Relaxed structures: RbMgF3

Biaxial strain was applied to RbMgF3 in the (0001) plane. Positive strain is tensile. Indices refer to the conventional cell of the ordered crystal (P63/mmc). The atoms and the rest of the lattice relaxed, so that the only stress is the imposed one.

RbMgF3 (P63/mmc), -1.2% biaxial strain in the (0001) plane, relaxed in PBEsol (GPAW):
{"group": "P6_3/mmc", "cell": {"a": 5.759, "c": 14.33}, "sites": [["F", "6h", 0.036, 0.518, 0.75], ["F", "12k", 0.1658, 0.3316, 0.58], ["Mg", "2a", 0, 0, 0], ["Mg", "4f", "1/3", "2/3", 0.6536], ["Rb", "2b", 0, 0, 0.25], ["Rb", "4f", "1/3", "2/3", 0.097]]}

RbMgF3 (P63/mmc), +1.2% biaxial strain in the (0001) plane, relaxed in PBEsol (GPAW):
{"group": "P6_3/mmc", "cell": {"a": 5.899, "c": 14.137}, "sites": [["F", "6h", 0.0414, 0.5207, 0.75], ["F", "12k", 0.1658, 0.3316, 0.5797], ["Mg", "2a", 0, 0, 0], ["Mg", "4f", "1/3", "2/3", 0.6522], ["Rb", "2b", 0, 0, 0.25], ["Rb", "4f", "1/3", "2/3", 0.0987]]}

RbMgF3 (P63/mmc), +2.4% biaxial strain in the (0001) plane, relaxed in PBEsol (GPAW):
{"group": "P6_3/mmc", "cell": {"a": 5.969, "c": 14.046}, "sites": [["F", "6h", 0.044, 0.522, 0.75], ["F", "12k", 0.1658, 0.3316, 0.5795], ["Mg", "2a", 0, 0, 0], ["Mg", "4f", "1/3", "2/3", 0.6516], ["Rb", "2b", 0, 0, 0.25], ["Rb", "4f", "1/3", "2/3", 0.0996]]}

RbMgF3 (P63/mmc), +2.4% biaxial strain in the (0001) plane, other dimensions held, relaxed in PBEsol (GPAW):
{"group": "P6_3/mmc", "cell": {"a": 5.969, "c": 14.225}, "sites": [["F", "6h", 0.0444, 0.5222, 0.75], ["F", "12k", 0.1658, 0.3317, 0.5797], ["Mg", "2a", 0, 0, 0], ["Mg", "4f", "1/3", "2/3", 0.6521], ["Rb", "2b", 0, 0, 0.25], ["Rb", "4f", "1/3", "2/3", 0.0993]]}
